Relaxed structures: Sn5Ge4Si3

In Sn5Ge4Si3, every Si atom was replaced by C or Pb. Each began in the structure of Sn5Ge4Si3, and the atoms and the lattice relaxed within its symmetry.

Sn5Ge4C3 (P3m1), unstable to distortion according to a learned potential, relaxed in PBEsol (our DFT code):
{"group": "P3m1", "cell": {"a": 3.27, "c": 25.308}, "sites": [["C", "1a", 0, 0, 0.1247], ["C", "1a", 0, 0, 0.7893], ["C", "1c", "2/3", "1/3", 0.6854], ["Ge", "1a", 0, 0, 0.4992], ["Ge", "1a", 0, 0, 0.7104], ["Ge", "1c", "2/3", "1/3", 0.8159], ["Ge", "1c", "2/3", "1/3", 0.9164], ["Sn", "1a", 0, 0, 0.0381], ["Sn", "1a", 0, 0, 0.3851], ["Sn", "1c", "2/3", "1/3", 0.1604], ["Sn", "1c", "2/3", "1/3", 0.2783], ["Sn", "1c", "2/3", "1/3", 0.5968]]}

Sn5Ge4C3 (P3m1), unstable to distortion according to a learned potential, relaxed in SCAN+rVV10 (VASP):
{"group": "P3m1", "cell": {"a": 3.255, "c": 25.835}, "sites": [["C", "1a", 0, 0, 0.1225], ["C", "1a", 0, 0, 0.7884], ["C", "1c", "2/3", "1/3", 0.6864], ["Ge", "1a", 0, 0, 0.5016], ["Ge", "1a", 0, 0, 0.7113], ["Ge", "1c", "2/3", "1/3", 0.8146], ["Ge", "1c", "2/3", "1/3", 0.9121], ["Sn", "1a", 0, 0, 0.0379], ["Sn", "1a", 0, 0, 0.3908], ["Sn", "1c", "2/3", "1/3", 0.1595], ["Sn", "1c", "2/3", "1/3", 0.2751], ["Sn", "1c", "2/3", "1/3", 0.5997]]}

Sn5Ge4Pb3 (P3m1), relaxed in PBEsol (our DFT code):
{"group": "P3m1", "cell": {"a": 4.467, "c": 22.266}, "sites": [["Ge", "1a", 0, 0, 0.4832], ["Ge", "1a", 0, 0, 0.6922], ["Ge", "1c", "2/3", "1/3", 0.8572], ["Ge", "1c", "2/3", "1/3", 0.9687], ["Pb", "1a", 0, 0, 0.1361], ["Pb", "1a", 0, 0, 0.8155], ["Pb", "1c", "2/3", "1/3", 0.6515], ["Sn", "1a", 0, 0, 0.0056], ["Sn", "1a", 0, 0, 0.3637], ["Sn", "1c", "2/3", "1/3", 0.1901], ["Sn", "1c", "2/3", "1/3", 0.3164], ["Sn", "1c", "2/3", "1/3", 0.5198]]}

Sn5Ge4Pb3 (P3m1), relaxed in SCAN+rVV10 (VASP):
{"group": "P3m1", "cell": {"a": 4.446, "c": 22.166}, "sites": [["Ge", "1a", 0, 0, 0.4834], ["Ge", "1a", 0, 0, 0.6923], ["Ge", "1c", "2/3", "1/3", 0.857], ["Ge", "1c", "2/3", "1/3", 0.9686], ["Pb", "1a", 0, 0, 0.1363], ["Pb", "1a", 0, 0, 0.8155], ["Pb", "1c", "2/3", "1/3", 0.652], ["Sn", "1a", 0, 0, 0.0062], ["Sn", "1a", 0, 0, 0.3636], ["Sn", "1c", "2/3", "1/3", 0.189], ["Sn", "1c", "2/3", "1/3", 0.3155], ["Sn", "1c", "2/3", "1/3", 0.5207]]}
